Relaxed structures: GaAl2BN4

In GaAl2BN4, every Ga atom was replaced by Sc, As, Y or In. Each began in the structure of GaAl2BN4, and the atoms and the lattice relaxed within its symmetry.

GaAl2BN4 (Pm), unstable to distortion according to a learned potential, relaxed in PBE (Quantum ESPRESSO):
{"group": "Pm", "cell": {"a": 4.879, "b": 3.033, "c": 5.255, "beta": 90.62}, "sites": [["Al", "1a", 0.5001, 0, 0.6668], ["Al", "1a", 0.9901, 0, 0.3239], ["B", "1b", 0.5085, 0.5, 0.154], ["Ga", "1b", 0.0025, 0.5, 0.8467], ["N", "1a", 0.3859, 0, 0.3058], ["N", "1a", 0.8835, 0, 0.6588], ["N", "1b", 0.4013, 0.5, 0.8693], ["N", "1b", 0.8283, 0.5, 0.1747]]}

ScAl2BN4 (Pm), unstable to distortion according to a learned potential, relaxed in PBE (Quantum ESPRESSO):
{"group": "Pm", "cell": {"a": 4.921, "b": 3.13, "c": 5.377, "beta": 94.06}, "sites": [["Al", "1a", 0.5048, 0, 0.6527], ["Al", "1a", 0.9774, 0, 0.3376], ["B", "1b", 0.5111, 0.5, 0.1415], ["N", "1a", 0.3671, 0, 0.2863], ["N", "1a", 0.8877, 0, 0.6603], ["N", "1b", 0.4316, 0.5, 0.8495], ["N", "1b", 0.8136, 0.5, 0.2019], ["Sc", "1b", 0.0067, 0.5, 0.8701]]}

YAl2BN4 (Pm), relaxed in PBE (Quantum ESPRESSO):
{"group": "Pm", "cell": {"a": 5.479, "b": 3.377, "c": 5.641, "beta": 109.08}, "sites": [["Al", "1a", 0.4003, 0, 0.9449], ["Al", "1a", 0.6005, 0, 0.5066], ["B", "1b", 0.0067, 0.5, 0.6146], ["N", "1a", 0.3001, 0, 0.2355], ["N", "1a", 0.7009, 0, 0.8618], ["N", "1b", 0.2292, 0.5, 0.7998], ["N", "1b", 0.7779, 0.5, 0.4292], ["Y", "1b", 0.9843, 0.5, 0.1075]]}

InAl2BN4 (Pm), unstable to distortion according to a learned potential, relaxed in PBE (Quantum ESPRESSO):
{"group": "Pm", "cell": {"a": 5.044, "b": 3.132, "c": 5.412, "beta": 91.54}, "sites": [["Al", "1a", 0.505, 0, 0.6597], ["Al", "1a", 0.9839, 0, 0.3269], ["B", "1b", 0.5128, 0.5, 0.1516], ["In", "1b", 0.0092, 0.5, 0.8547], ["N", "1a", 0.3741, 0, 0.3032], ["N", "1a", 0.8693, 0, 0.6413], ["N", "1b", 0.4291, 0.5, 0.8666], ["N", "1b", 0.8166, 0.5, 0.196]]}

InAl2BN4 (Pm), held on the lattice of GaAl2BN4, relaxed in PBE (Quantum ESPRESSO):
{"group": "Pm", "cell": {"a": 4.879, "b": 3.033, "c": 5.255, "beta": 90.62}, "sites": [["Al", "1a", 0.5018, 0, 0.6568], ["Al", "1a", 0.9872, 0, 0.3247], ["B", "1b", 0.5082, 0.5, 0.1561], ["In", "1b", 0.0092, 0.5, 0.8564], ["N", "1a", 0.376, 0, 0.2995], ["N", "1a", 0.8704, 0, 0.6407], ["N", "1b", 0.4315, 0.5, 0.8656], ["N", "1b", 0.8157, 0.5, 0.2002]]}
